Crystal record: CaCrIrGe2 (I-4m2)

This crystal was modelled from CaMnIrGe2 (I-4m2) by replacing Mn by Cr.

The geometry is from PBEsol (VASP, 500 eV cutoff) under symmetry constraints. Single-point runs followed with the hybrid HSE06 (our DFT code).

Computing times, on virtual CPUs of a shared AMD EPYC server
Method | k-points | One run
PBEsol (VASP) | 10×10×10 | not given
r2SCAN (our DFT code) | 10×10×10 | 90 s on 1 CPU
HSE06 (our DFT code) | 8×8×8 | 83 s on 8 CPUs
HISS (our DFT code) | 8×8×8 | 82 s on 8 CPUs
PBEsol+DMFT (w2dynamics) | 12×12×12 | not given
One run is the wall time to compute the 5-atom cell from scratch, at fixed geometry with those k-points, plus any analysis of its bands, orbitals and charges, which differs between methods. DMFT's k-points and times are for primitive cells, which can have fewer atoms, and one run covers its bands and all the iterations of its loop.

The anisotropy is the energy with the spins across an axis, as a mean over such directions, less that with them along it. Here that axis is the crystal's main axis of symmetry. It is the spin-orbit part alone, with no dipolar or shape energy, for a perfectly ordered crystal at 0 K, from the magnetic force theorem on a finer k-mesh than the one listed (in the first method, 16×16×16). In tests on 17 metals, PBEsol gave the measured sign for 16, but came within a factor of two for only 10. HSE06 tends to make a metal's bands too wide and its moments too large, so a GGA is often nearer to measurement. Bulk CaCrIrGe2 was computed with parallel spins. At its relaxed geometry under PBEsol, the lower of two antiparallel starts ends within 15 meV per magnetic atom, so the true order is left open.

data_CaCrIrGe2
_symmetry_space_group_name_H-M 'I-4m2'
_symmetry_Int_Tables_number 119
_cell_length_a 4.066
_cell_length_b 4.066
_cell_length_c 10.62
_cell_angle_alpha 90
_cell_angle_beta 90
_cell_angle_gamma 90
loop_
_atom_site_label
_atom_site_fract_x
_atom_site_fract_y
_atom_site_fract_z
Ca1 0 0 0
Cr1 0 0.5 0.25
Ge1 0 0 0.3789
Ir1 0.5 0 0.25

Property | Method and value
Formation energy (eV/atom) | PBEsol gives −0.464
Spin moment per atom (μB) | PBEsol gives 0.48, HSE06 gives 0.61
Volume per atom (Å³) | PBEsol gives 17.56
Magnetocrystalline anisotropy (positive for an easy axis), in meV/atom | PBEsol gives 0.465

It has no band gap in PBEsol, and the states at the Fermi level are mainly Cr d and Ir d. It has none in HSE06 or HISS either. In GPAW, PBEsol gives a magnetocrystalline anisotropy (positive for an easy axis) of 0.426 meV/atom. r2SCAN in our DFT code disagrees on the magnetocrystalline anisotropy (positive for an easy axis), giving 0.251 meV/atom. Dynamical mean-field theory (PBEsol+DMFT in w2dynamics; U = 4.5 eV and J = 0.7 eV on Cr d) describes the paramagnet at 600 K. Such results depend on U and J. The paramagnet is a bad metal, in which d electrons of Cr scatter too strongly to form quasiparticles, so it has no mass enhancement. It has unscreened d moments of up to 2.8 μB.

At 0 K, LDA in our DFT code finds no imaginary vibration at the zone centre.